Computed properties of CdBe4S3Te2 (Imm2)

CdBe4S3Te2 was built from CdZn4S3Te2 (Imm2; itself made from ZnS by substitution) by replacing Zn by Be.

How was it computed?
r2SCAN: meta-GGA DFT (VASP), gave the structure
HSE06: hybrid DFT (VASP), at the r2SCAN geometry
PBEsol: plane-wave DFT (VASP), relaxed for itself

Computing times, on virtual CPUs of a shared Intel Xeon server
Method | k-points | One run
r2SCAN (VASP) | 7×7×7 | 6.1 min on 2 CPUs
PBEsol (VASP) | 7×7×7 | 2.2 min on 1 CPU
SCAN (VASP) | 7×7×7 | 7.7 min on 2 CPUs
HLE17 (VASP) | 7×7×7 | 30 min on 1 CPU
TPSSh (VASP) | 4×4×4 | 3.3 min on 16 CPUs
HSE06 (VASP) | 4×4×4 | 4.2 min on 16 CPUs
One run is the wall time to compute the 10-atom cell from scratch, at fixed geometry with those k-points, plus any analysis of its bands, orbitals and charges, which differs between methods.

Spin-orbit coupling is left out of the properties listed below, though the crystal holds Te. The formation energy's elemental references include the S8 molecule.

What does the calculation predict?
Method | Band gap (eV) | Formation energy (eV/atom) | Volume per atom (Å³) | Harmonic-mean electron mass (m_e)
r2SCAN | 1.27 | −0.744 | 19.54 | 0.622
HSE06 | 1.65 | n/a | n/a | n/a
PBEsol | 0.73 | −0.621 | 19.06 | 0.557

In r2SCAN the gap is indirect; the valence edge is mainly Te p.

What is known of its stability?
At 0 K, the machine-learned potential PET-OMAD-S finds no imaginary vibration in a supercell of 40 atoms.

Where are the atoms?
The crystal is orthorhombic (Imm2). Its primitive cell in JSON:
{"lattice_angstrom": [[0.0, -3.7519, 0.0], [-3.8042, 0.0, 0.0], [1.9021, -1.876, -13.6895]], "species": ["S", "S", "S", "Be", "Be", "Be", "Be", "Cd", "Te", "Te"], "fractional": [[0.6552, 0.8448, 0.6895], [0.2368, 0.2632, 0.5264], [0.4662, 0.0338, 0.0677], [0.0061, 0.9939, 0.9878], [0.6146, 0.3854, 0.7707], [0.1961, 0.8039, 0.6078], [0.7782, 0.2218, 0.4436], [0.4053, 0.5947, 0.1894], [0.8313, 0.6687, 0.3374], [0.0601, 0.4399, 0.8797]]}